Relaxed structures: Zr5TiN6

In Zr5TiN6, one Ti atom in 4 was replaced by Sn or Hf. All runs used one cell of 48 atoms, in which the atoms and the lattice relaxed.

Zr5TiN6 (P-3m1), relaxed in r2SCAN:
{"group": "P-3m1", "cell": {"a": 3.208, "c": 15.67}, "sites": [["N", "2c", 0, 0, 0.244], ["N", "2d", "1/3", "2/3", 0.4148], ["N", "2d", "1/3", "2/3", 0.9248], ["Ti", "1a", 0, 0, 0], ["Zr", "1b", 0, 0, 0.5], ["Zr", "2d", "1/3", "2/3", 0.1588], ["Zr", "2d", "1/3", "2/3", 0.6701]]}

Zr5TiN6 (P-3m1), relaxed in PBEsol:
{"group": "P-3m1", "cell": {"a": 3.184, "c": 15.558}, "sites": [["N", "2c", 0, 0, 0.244], ["N", "2d", "1/3", "2/3", 0.0747], ["N", "2d", "1/3", "2/3", 0.5852], ["Ti", "1a", 0, 0, 0], ["Zr", "1b", 0, 0, 0.5], ["Zr", "2d", "1/3", "2/3", 0.3298], ["Zr", "2d", "1/3", "2/3", 0.8411]]}

Zr5TiN6 (P-3m1), relaxed in HSE06:
{"group": "P-3m1", "cell": {"a": 3.191, "c": 15.585}, "sites": [["N", "2c", 0, 0, 0.2439], ["N", "2d", "1/3", "2/3", 0.4147], ["N", "2d", "1/3", "2/3", 0.9252], ["Ti", "1a", 0, 0, 0], ["Zr", "1b", 0, 0, 0.5], ["Zr", "2d", "1/3", "2/3", 0.1588], ["Zr", "2d", "1/3", "2/3", 0.6701]]}

Zr5TiN6 (P-3m1), relaxed in HISS:
{"group": "P-3m1", "cell": {"a": 3.185, "c": 15.55}, "sites": [["N", "2c", 0, 0, 0.2438], ["N", "2d", "1/3", "2/3", 0.0748], ["N", "2d", "1/3", "2/3", 0.5853], ["Ti", "1a", 0, 0, 0], ["Zr", "1b", 0, 0, 0.5], ["Zr", "2d", "1/3", "2/3", 0.3298], ["Zr", "2d", "1/3", "2/3", 0.8414]]}

Sn substituting for Ti in Zr5TiN6 (P-3m1), 1 in 4, relaxed in r2SCAN:
{"group": "P-3m1", "cell": {"a": 6.448, "c": 15.714}, "sites": [["N", "2c", 0, 0, 0.2452], ["N", "2d", "1/3", "2/3", 0.075], ["N", "2d", "1/3", "2/3", 0.5846], ["N", "6i", 0.0027, 0.5013, 0.7541], ["N", "6i", 0.1661, 0.3323, 0.4156], ["N", "6i", 0.167, 0.334, 0.9236], ["Sn", "1a", 0, 0, 0], ["Ti", "3e", 0, 0.5, 0], ["Zr", "1b", 0, 0, 0.5], ["Zr", "2d", "1/3", "2/3", 0.3297], ["Zr", "2d", "1/3", "2/3", 0.8371], ["Zr", "3f", 0, 0.5, 0.5], ["Zr", "6i", 0.1672, 0.3344, 0.6692], ["Zr", "6i", 0.1705, 0.341, 0.1625]]}

Sn substituting for Ti in Zr5TiN6 (P-3m1), 1 in 4, relaxed in PBEsol:
{"group": "P-3m1", "cell": {"a": 6.402, "c": 15.602}, "sites": [["N", "2c", 0, 0, 0.2453], ["N", "2d", "1/3", "2/3", 0.0752], ["N", "2d", "1/3", "2/3", 0.5846], ["N", "6i", 0.0016, 0.5008, 0.754], ["N", "6i", 0.1663, 0.3326, 0.4156], ["N", "6i", 0.1685, 0.337, 0.9237], ["Sn", "1a", 0, 0, 0], ["Ti", "3e", 0, 0.5, 0], ["Zr", "1b", 0, 0, 0.5], ["Zr", "2d", "1/3", "2/3", 0.3299], ["Zr", "2d", "1/3", "2/3", 0.8366], ["Zr", "3f", 0, 0.5, 0.5], ["Zr", "6i", 0.167, 0.334, 0.6691], ["Zr", "6i", 0.1699, 0.3399, 0.1625]]}

Sn substituting for Ti in Zr5TiN6 (P-3m1), 1 in 4, relaxed in HSE06:
{"group": "P-3m1", "cell": {"a": 6.41, "c": 15.635}, "sites": [["N", "2c", 0, 0, 0.2451], ["N", "2d", "1/3", "2/3", 0.0744], ["N", "2d", "1/3", "2/3", 0.5848], ["N", "6i", 0.0026, 0.5013, 0.7542], ["N", "6i", 0.166, 0.3319, 0.4155], ["N", "6i", 0.1665, 0.333, 0.924], ["Sn", "1a", 0, 0, 0], ["Ti", "3e", 0, 0.5, 0], ["Zr", "1b", 0, 0, 0.5], ["Zr", "2d", "1/3", "2/3", 0.3298], ["Zr", "2d", "1/3", "2/3", 0.8372], ["Zr", "3f", 0, 0.5, 0.5], ["Zr", "6i", 0.1673, 0.3346, 0.6692], ["Zr", "6i", 0.1707, 0.3413, 0.1624]]}

Sn substituting for Ti in Zr5TiN6 (P-3m1), 1 in 4, relaxed in HISS:
{"group": "P-3m1", "cell": {"a": 6.401, "c": 15.583}, "sites": [["N", "2c", 0, 0, 0.2449], ["N", "2d", "1/3", "2/3", 0.0736], ["N", "2d", "1/3", "2/3", 0.5848], ["N", "6i", 0.0034, 0.5017, 0.7547], ["N", "6i", 0.1642, 0.3285, 0.924], ["N", "6i", 0.1657, 0.3314, 0.4154], ["Sn", "1a", 0, 0, 0], ["Ti", "3e", 0, 0.5, 0], ["Zr", "1b", 0, 0, 0.5], ["Zr", "2d", "1/3", "2/3", 0.3307], ["Zr", "2d", "1/3", "2/3", 0.8402], ["Zr", "3f", 0, 0.5, 0.5], ["Zr", "6i", 0.1674, 0.3348, 0.6696], ["Zr", "6i", 0.1706, 0.3413, 0.1626]]}

Hf substituting for Ti in Zr5TiN6 (P-3m1), 1 in 4, relaxed in r2SCAN:
{"group": "P-3m1", "cell": {"a": 6.431, "c": 15.727}, "sites": [["Hf", "1a", 0, 0, 0], ["N", "2c", 0, 0, 0.2454], ["N", "2d", "1/3", "2/3", 0.0758], ["N", "2d", "1/3", "2/3", 0.5848], ["N", "6i", 0.0004, 0.5002, 0.7544], ["N", "6i", 0.1664, 0.3328, 0.4153], ["N", "6i", 0.1679, 0.3359, 0.9231], ["Ti", "3e", 0, 0.5, 0], ["Zr", "1b", 0, 0, 0.5], ["Zr", "2d", "1/3", "2/3", 0.3309], ["Zr", "2d", "1/3", "2/3", 0.8405], ["Zr", "3f", 0, 0.5, 0.5], ["Zr", "6i", 0.1668, 0.3336, 0.6694], ["Zr", "6i", 0.1682, 0.3365, 0.1615]]}

Hf substituting for Ti in Zr5TiN6 (P-3m1), 1 in 4, relaxed in PBEsol:
{"group": "P-3m1", "cell": {"a": 6.384, "c": 15.614}, "sites": [["Hf", "1a", 0, 0, 0], ["N", "2c", 0, 0, 0.2454], ["N", "2d", "1/3", "2/3", 0.0755], ["N", "2d", "1/3", "2/3", 0.5848], ["N", "6i", 0.0001, 0.5, 0.7544], ["N", "6i", 0.1665, 0.333, 0.4152], ["N", "6i", 0.1687, 0.3374, 0.9233], ["Ti", "3e", 0, 0.5, 0], ["Zr", "1b", 0, 0, 0.5], ["Zr", "2d", "1/3", "2/3", 0.3308], ["Zr", "2d", "1/3", "2/3", 0.8399], ["Zr", "3f", 0, 0.5, 0.5], ["Zr", "6i", 0.1667, 0.3334, 0.6694], ["Zr", "6i", 0.168, 0.336, 0.1614]]}

Hf substituting for Ti in Zr5TiN6 (P-3m1), 1 in 4, relaxed in HSE06:
{"group": "P-3m1", "cell": {"a": 6.397, "c": 15.642}, "sites": [["Hf", "1a", 0, 0, 0], ["N", "2c", 0, 0, 0.2454], ["N", "2d", "1/3", "2/3", 0.0754], ["N", "2d", "1/3", "2/3", 0.5848], ["N", "6i", 0.0003, 0.5001, 0.7544], ["N", "6i", 0.1664, 0.3327, 0.4152], ["N", "6i", 0.1685, 0.337, 0.9231], ["Ti", "3e", 0, 0.5, 0], ["Zr", "1b", 0, 0, 0.5], ["Zr", "2d", "1/3", "2/3", 0.3311], ["Zr", "2d", "1/3", "2/3", 0.8404], ["Zr", "3f", 0, 0.5, 0.5], ["Zr", "6i", 0.1668, 0.3336, 0.6694], ["Zr", "6i", 0.1682, 0.3364, 0.1616]]}

Hf substituting for Ti in Zr5TiN6 (P-3m1), 1 in 4, relaxed in HISS:
{"group": "P-3m1", "cell": {"a": 6.388, "c": 15.608}, "sites": [["Hf", "1a", 0, 0, 0], ["N", "2c", 0, 0, 0.2453], ["N", "2d", "1/3", "2/3", 0.0752], ["N", "2d", "1/3", "2/3", 0.5847], ["N", "6i", 0.0005, 0.5003, 0.7545], ["N", "6i", 0.1662, 0.3325, 0.4152], ["N", "6i", 0.168, 0.336, 0.9229], ["Ti", "3e", 0, 0.5, 0], ["Zr", "1b", 0, 0, 0.5], ["Zr", "2d", "1/3", "2/3", 0.3315], ["Zr", "2d", "1/3", "2/3", 0.8413], ["Zr", "3f", 0, 0.5, 0.5], ["Zr", "6i", 0.1668, 0.3336, 0.6696], ["Zr", "6i", 0.1683, 0.3366, 0.1617]]}
